Computed properties of Cs2Zn3GeAs4 (C222)

This crystal was derived from Rb2Zn3GeAs4 (C222) by replacing Rb by Cs.

Structure relaxed by PBEsol in the program GPAW. Relaxed separately: the machine-learned potential PET-OMat-S.

Computing times, on virtual CPUs of a shared server
Method | k-points | One run
PBEsol (GPAW) | 6×6×6 | 2.7 min on 6 CPUs
MS2 (VASP) | 6×6×6 | not given
PET-OMat-S | n/a | under 1 s on 1 CPU
One run is the wall time to compute the 10-atom cell from scratch, at fixed geometry with those k-points, plus any analysis of its bands, orbitals and charges, which differs between methods.

The density of states is a broadened average over interpolated bands, and can be 20% or more from the value at the Fermi level itself.

data_Cs2Zn3GeAs4
_symmetry_space_group_name_H-M 'C222'
_symmetry_Int_Tables_number 21
_cell_length_a 5.802
_cell_length_b 15.011
_cell_length_c 5.794
_cell_angle_alpha 90
_cell_angle_beta 90
_cell_angle_gamma 90
loop_
_atom_site_label
_atom_site_fract_x
_atom_site_fract_y
_atom_site_fract_z
Zn1 0 0.5 0.5
Zn2 0 0.5 0
Zn3 0 0 0.5
Ge1 0 0 0
As1 0.2436 0.1009 0.2431
Cs1 0.25 0.25 0.7456

At 0 K, PET-OMat-S finds no imaginary vibration in a supercell of 80 atoms.

Property | Method and value
Formation energy (eV/atom) | PBEsol gives −0.320, PET-OMat-S gives −0.337
Volume per atom (Å³) | PBEsol gives 25.23, PET-OMat-S gives 27.12
Bulk modulus (GPa) | PET-OMat-S gives 27
Density of states at E_F (states/eV per atom) | PBEsol gives 0.13

It has no band gap in PBEsol, and the states at the Fermi level are mainly As p.